Computed properties of CsPH (P1)

The starting structure is a calculated one from the Alexandria database (agm002083188).

The geometry is from HSE06 (VASP, 520 eV cutoff). Values from r2SCAN (VASP) and the machine-learned potential SevenNet-0 follow a separate relaxation.

Computing times, on virtual CPUs of a shared Intel Xeon server
Method | k-points | One run
HSE06 (VASP) | 3×2×2 | 1.9 min on 1 CPU
r2SCAN (VASP) | 6×5×4 | 4.8 min on 1 CPU
SCAN (VASP) | 6×5×4 | 3.4 min on 2 CPUs
RS-DDH (VASP) | 3×3×3 | 1.8 min on 4 CPUs
SevenNet-0 | n/a | under 1 s on 1 CPU
One run is the wall time to compute the 6-atom cell from scratch, at fixed geometry with those k-points, plus any analysis of its bands, orbitals and charges, which differs between methods. One run of RS-DDH (VASP) leaves out the run for its permittivity. Semilocal runs correct the energies, forces and stresses of HSE06 (VASP) for a coarse k-mesh, and a single run's time leaves them out.

The formation energy's elemental references include orthorhombic P. The HSE06 k-mesh is coarse, which can put its gap about 0.1 eV off.

The crystal is triclinic (P1). Its primitive cell in fractional coordinates:
a, b, c = 5.561, 6.559, 6.564 Å; α, β, γ = 88.82°, 65.94°, 67.36°
H 0.3956 0.539 0.7496
H 0.497 0.0244 0.5353
P 0.3899 0.359 0.8785
P 0.6818 0.0657 0.6178
Cs 0.0078 0.0038 0.9966
Cs 0.0297 0.4592 0.5092

Property | Method and value
Band gap (eV) | HSE06 gives 2.74, r2SCAN gives 2.19
Formation energy (eV/atom) | HSE06 gives −0.390, r2SCAN gives −0.442, SevenNet-0 gives −0.429
Volume per atom (Å³) | HSE06 gives 33.19, r2SCAN gives 32.73, SevenNet-0 gives 34.74
Bulk modulus (GPa) | HSE06 gives 9, r2SCAN gives 10, SevenNet-0 gives 9
Harmonic-mean electron mass (m_e) | r2SCAN gives 0.548
Harmonic-mean hole mass (m_e) | r2SCAN gives 2.74

In HSE06 the gap is indirect; the valence edge is mainly P p. The hybrid RS-DDH in the program VASP disagrees on the band gap, giving 3.72 eV. Local-orbital PBEsol in the program SIESTA has no result, as its relaxation didn't settle in 14 steps.

At 0 K, PBEsol in the program GPAW finds no imaginary vibration at the zone centre.